Relaxed structures: ZnSiN2

Biaxial strain was applied to ZnSiN2 in the (0001) plane. Positive strain is tensile. Indices refer to the conventional cell of the ordered crystal (P3m1). The atoms and the rest of the lattice relaxed, so that the only stress is the imposed one.

ZnSiN2 (P3m1), -0.75% biaxial strain in the (0001) plane, relaxed in PBEsol (VASP):
{"group": "P3m1", "cell": {"a": 3.021, "c": 5.228}, "sites": [["N", "1a", 0, 0, 0.8372], ["N", "1c", "2/3", "1/3", 0.3945], ["Si", "1a", 0, 0, 0.5213], ["Zn", "1c", "2/3", "1/3", 0.9969]]}

ZnSiN2 (P3m1), +0.75% biaxial strain in the (0001) plane, relaxed in PBEsol (VASP):
{"group": "P3m1", "cell": {"a": 3.067, "c": 5.193}, "sites": [["N", "1a", 0, 0, 0.8398], ["N", "1c", "2/3", "1/3", 0.3957], ["Si", "1a", 0, 0, 0.5207], ["Zn", "1c", "2/3", "1/3", 0.9939]]}

ZnSiN2 (P3m1), +1.5% biaxial strain in the (0001) plane, relaxed in PBEsol (VASP):
{"group": "P3m1", "cell": {"a": 3.089, "c": 5.175}, "sites": [["N", "1a", 0, 0, 0.8411], ["N", "1c", "2/3", "1/3", 0.3962], ["Si", "1a", 0, 0, 0.5204], ["Zn", "1c", "2/3", "1/3", 0.9924]]}

ZnSiN2 (P3m1), +1.5% biaxial strain in the (0001) plane, other dimensions held, relaxed in PBEsol (VASP):
{"group": "P3m1", "cell": {"a": 3.089, "c": 5.21}, "sites": [["N", "1a", 0, 0, 0.8401], ["N", "1c", "2/3", "1/3", 0.3965], ["Si", "1a", 0, 0, 0.5211], ["Zn", "1c", "2/3", "1/3", 0.9922]]}
